Trigonal GaVGe2 from first principles

The starting structure is that of SiC (P6_3mc), with Si replaced by equal parts of Ga and V and C replaced by Ge in one ordered arrangement.

Structure relaxed by PBEsol in the program GPAW. Relaxed separately: the machine-learned potential PET-OMat-S.

Computing times, on virtual CPUs of a shared server
Method | k-points | One run
PBEsol (GPAW) | 11×11×4 | 3.5 min on 2 CPUs
PET-OMat-S | n/a | under 1 s on 1 CPU
One run is the wall time to compute the 8-atom cell from scratch, at fixed geometry with those k-points, plus any analysis of its bands, orbitals and charges, which differs between methods.

The density of states is a broadened average over interpolated bands, and can be 20% or more from the value at the Fermi level itself.

The crystal is trigonal (P3m1). Its primitive cell in POSCAR format:
GaVGe2
1.0
4.1082 0 0
-2.0541 3.5578 0
0 0 10.4075
V Ga Ge
2 2 4
Direct
0 0 0.0675
0.3333 0.6667 0.21
0.6667 0.3333 0.3958
0.3333 0.6667 0.6958
0 0 0.8116
0.6667 0.3333 0.1514
0.3333 0.6667 0.459
0.3333 0.6667 0.9608

At 0 K, PBEsol finds it unstable, with imaginary vibration at the zone centre (down to 37i cm⁻¹). In PBEsol it is unstable against its elements.

Property | PBEsol | PET-OMat-S
Formation energy (eV/atom) | 0.110 | 0.108
Volume per atom (Å³) | 19.01 | 20.05
Bulk modulus (GPa) | n/a | 60
Density of states at E_F (states/eV per atom) | 0.73 | n/a
Highest phonon at Γ (cm⁻¹) | 300 | 303

It has no band gap in PBEsol, and the states at the Fermi level are mainly V d.